Relaxed structures: Nb2TiSnS8

A uniaxial stress strained Nb2TiSnS8 along [001]. Positive strain is tensile. Indices refer to the conventional cell of the ordered crystal (P-1). The atoms and the rest of the lattice relaxed, so that the only stress is the imposed one.

Nb2TiSnS8 (P-1), -1.5% uniaxial strain along [001], relaxed in r2SCAN+D3(BJ):
{"group": "P-1", "cell": {"a": 6.734, "b": 6.791, "c": 6.922, "alpha": 104.79, "beta": 104.87, "gamma": 116.83}, "sites": [["Nb", "1e", 0.5, 0.5, 0], ["Nb", "1h", 0.5, 0.5, 0.5], ["S", "2i", 0.0495, 0.2973, 0.3246], ["S", "2i", 0.0496, 0.2973, 0.8491], ["S", "2i", 0.4545, 0.205, 0.1647], ["S", "2i", 0.4696, 0.2164, 0.6714], ["Sn", "1b", 0, 0, 0.5], ["Ti", "1a", 0, 0, 0]]}

Nb2TiSnS8 (P-1), -1.5% uniaxial strain along [001], relaxed in rVV10:
{"group": "P-1", "cell": {"a": 6.748, "b": 6.803, "c": 7.056, "alpha": 105.14, "beta": 105.06, "gamma": 115.64}, "sites": [["Nb", "1e", 0.5, 0.5, 0], ["Nb", "1h", 0.5, 0.5, 0.5], ["S", "2i", 0.0509, 0.3017, 0.3226], ["S", "2i", 0.0509, 0.3015, 0.8543], ["S", "2i", 0.457, 0.2039, 0.1648], ["S", "2i", 0.4759, 0.2194, 0.6734], ["Sn", "1b", 0, 0, 0.5], ["Ti", "1a", 0, 0, 0]]}

Nb2TiSnS8 (P-1), -1.5% uniaxial strain along [001], relaxed in HSE06+D3(BJ):
{"group": "P-1", "cell": {"a": 6.526, "b": 6.603, "c": 6.789, "alpha": 104.91, "beta": 105.06, "gamma": 115.92}, "sites": [["Nb", "1e", 0.5, 0.5, 0], ["Nb", "1h", 0.5, 0.5, 0.5], ["S", "2i", 0.0436, 0.3017, 0.3241], ["S", "2i", 0.0437, 0.3019, 0.849], ["S", "2i", 0.4577, 0.1985, 0.1639], ["S", "2i", 0.4742, 0.2102, 0.6711], ["Sn", "1b", 0, 0, 0.5], ["Ti", "1a", 0, 0, 0]]}

Nb2TiSnS8 (P-1), +1.5% uniaxial strain along [001], relaxed in r2SCAN+D3(BJ):
{"group": "P-1", "cell": {"a": 6.73, "b": 6.732, "c": 7.118, "alpha": 105.25, "beta": 105.29, "gamma": 116.14}, "sites": [["Nb", "1b", 0, 0, 0.5], ["Nb", "1e", 0.5, 0.5, 0], ["S", "2i", 0.2007, 0.4464, 0.1496], ["S", "2i", 0.2025, 0.453, 0.6721], ["S", "2i", 0.2727, 0.0268, 0.3238], ["S", "2i", 0.2898, 0.0412, 0.8348], ["Sn", "1h", 0.5, 0.5, 0.5], ["Ti", "1a", 0, 0, 0]]}

Nb2TiSnS8 (P-1), +1.5% uniaxial strain along [001], relaxed in rVV10:
{"group": "P-1", "cell": {"a": 6.74, "b": 6.741, "c": 7.249, "alpha": 105.62, "beta": 105.41, "gamma": 114.91}, "sites": [["Nb", "1b", 0, 0, 0.5], ["Nb", "1e", 0.5, 0.5, 0], ["S", "2i", 0.0199, 0.2693, 0.3216], ["S", "2i", 0.0397, 0.2923, 0.8347], ["S", "2i", 0.4453, 0.1966, 0.1442], ["S", "2i", 0.4521, 0.1979, 0.6743], ["Sn", "1h", 0.5, 0.5, 0.5], ["Ti", "1a", 0, 0, 0]]}

Nb2TiSnS8 (P-1), +1.5% uniaxial strain along [001], relaxed in HSE06+D3(BJ):
{"group": "P-1", "cell": {"a": 6.523, "b": 6.549, "c": 6.996, "alpha": 105.55, "beta": 105.5, "gamma": 115.09}, "sites": [["Nb", "1e", 0.5, 0.5, 0], ["Nb", "1h", 0.5, 0.5, 0.5], ["S", "2i", 0.0461, 0.3014, 0.851], ["S", "2i", 0.0462, 0.302, 0.3229], ["S", "2i", 0.4587, 0.2003, 0.1646], ["S", "2i", 0.4739, 0.2138, 0.6719], ["Sn", "1b", 0, 0, 0.5], ["Ti", "1a", 0, 0, 0]]}

Nb2TiSnS8 (P-1), +3% uniaxial strain along [001], relaxed in r2SCAN+D3(BJ):
{"group": "P-1", "cell": {"a": 6.703, "b": 6.728, "c": 7.136, "alpha": 105.17, "beta": 104.74, "gamma": 115.8}, "sites": [["Nb", "1b", 0, 0, 0.5], ["Nb", "1e", 0.5, 0.5, 0], ["S", "2i", 0.0265, 0.2715, 0.3235], ["S", "2i", 0.0415, 0.2898, 0.8346], ["S", "2i", 0.4455, 0.2009, 0.149], ["S", "2i", 0.452, 0.2028, 0.6724], ["Sn", "1h", 0.5, 0.5, 0.5], ["Ti", "1a", 0, 0, 0]]}

Nb2TiSnS8 (P-1), +3% uniaxial strain along [001], relaxed in rVV10:
{"group": "P-1", "cell": {"a": 6.709, "b": 6.737, "c": 7.267, "alpha": 105.5, "beta": 104.89, "gamma": 114.54}, "sites": [["Nb", "1b", 0, 0, 0.5], ["Nb", "1e", 0.5, 0.5, 0], ["S", "2i", 0.0194, 0.2681, 0.3211], ["S", "2i", 0.0399, 0.2923, 0.8345], ["S", "2i", 0.4444, 0.1966, 0.1435], ["S", "2i", 0.4511, 0.1981, 0.6747], ["Sn", "1h", 0.5, 0.5, 0.5], ["Ti", "1a", 0, 0, 0]]}

Nb2TiSnS8 (P-1), +3% uniaxial strain along [001], relaxed in HSE06+D3(BJ):
{"group": "P-1", "cell": {"a": 6.522, "b": 6.522, "c": 7.037, "alpha": 105.31, "beta": 105.43, "gamma": 114.69}, "sites": [["Nb", "1b", 0, 0, 0.5], ["Nb", "1e", 0.5, 0.5, 0], ["S", "2i", 0.1952, 0.4492, 0.1482], ["S", "2i", 0.1983, 0.4566, 0.6724], ["S", "2i", 0.2752, 0.0205, 0.3224], ["S", "2i", 0.2943, 0.0361, 0.8352], ["Sn", "1h", 0.5, 0.5, 0.5], ["Ti", "1a", 0, 0, 0]]}

Nb2TiSnS8 (P-1), +3% uniaxial strain along [001], other dimensions held, relaxed in r2SCAN+D3(BJ):
{"group": "P-1", "cell": {"a": 6.744, "b": 6.777, "c": 7.153, "alpha": 105.17, "beta": 104.75, "gamma": 116.11}, "sites": [["Nb", "1b", 0, 0, 0.5], ["Nb", "1e", 0.5, 0.5, 0], ["S", "2i", 0.2009, 0.4433, 0.1499], ["S", "2i", 0.2029, 0.4497, 0.6736], ["S", "2i", 0.2712, 0.0285, 0.3222], ["S", "2i", 0.2898, 0.0436, 0.8334], ["Sn", "1h", 0.5, 0.5, 0.5], ["Ti", "1a", 0, 0, 0]]}

Nb2TiSnS8 (P-1), +3% uniaxial strain along [001], other dimensions held, relaxed in rVV10:
{"group": "P-1", "cell": {"a": 6.759, "b": 6.786, "c": 7.286, "alpha": 105.29, "beta": 105.12, "gamma": 114.89}, "sites": [["Nb", "1b", 0, 0, 0.5], ["Nb", "1e", 0.5, 0.5, 0], ["S", "2i", 0.1968, 0.4421, 0.1442], ["S", "2i", 0.1983, 0.4488, 0.6758], ["S", "2i", 0.2675, 0.0214, 0.32], ["S", "2i", 0.2922, 0.0421, 0.8334], ["Sn", "1h", 0.5, 0.5, 0.5], ["Ti", "1a", 0, 0, 0]]}

Nb2TiSnS8 (P-1), +3% uniaxial strain along [001], other dimensions held, relaxed in HSE06+D3(BJ):
{"group": "P-1", "cell": {"a": 6.538, "b": 6.589, "c": 7.041, "alpha": 105.63, "beta": 104.96, "gamma": 115.12}, "sites": [["Nb", "1b", 0, 0, 0.5], ["Nb", "1e", 0.5, 0.5, 0], ["S", "2i", 0.1952, 0.4473, 0.1492], ["S", "2i", 0.1985, 0.4547, 0.6735], ["S", "2i", 0.2751, 0.0224, 0.3212], ["S", "2i", 0.2942, 0.038, 0.834], ["Sn", "1h", 0.5, 0.5, 0.5], ["Ti", "1a", 0, 0, 0]]}
